Relaxed structures: Cs2Sr2PAs

In Cs2Sr2PAs, every P atom was replaced by Sb or Bi. Each began in the structure of Cs2Sr2PAs, and the atoms and the lattice relaxed within its symmetry.

Cs2Sr2PAs (P4mm), relaxed in PBEsol+D3(BJ) (GPAW):
{"group": "P4mm", "cell": {"a": 5.237, "c": 7.981}, "sites": [["As", "1a", 0, 0, 0.4276], ["Cs", "1a", 0, 0, 0.9992], ["Cs", "1b", 0.5, 0.5, 0.2413], ["P", "1b", 0.5, 0.5, 0.8116], ["Sr", "2c", 0, 0.5, 0.6273]]}

Cs2Sr2BiAs (P4mm), relaxed in PBEsol (VASP):
{"group": "P4mm", "cell": {"a": 5.548, "c": 8.594}, "sites": [["As", "1a", 0, 0, 0.4386], ["Bi", "1b", 0.5, 0.5, 0.8247], ["Cs", "1a", 0, 0, 0.001], ["Cs", "1b", 0.5, 0.5, 0.2547], ["Sr", "2c", 0, 0.5, 0.6076]]}

Cs2Sr2BiAs (P4mm), relaxed in PBEsol+D3(BJ) (GPAW):
{"group": "P4mm", "cell": {"a": 5.418, "c": 8.458}, "sites": [["As", "1a", 0, 0, 0.4305], ["Bi", "1b", 0.5, 0.5, 0.8304], ["Cs", "1a", 0, 0, 0.0028], ["Cs", "1b", 0.5, 0.5, 0.2565], ["Sr", "2c", 0, 0.5, 0.607]]}
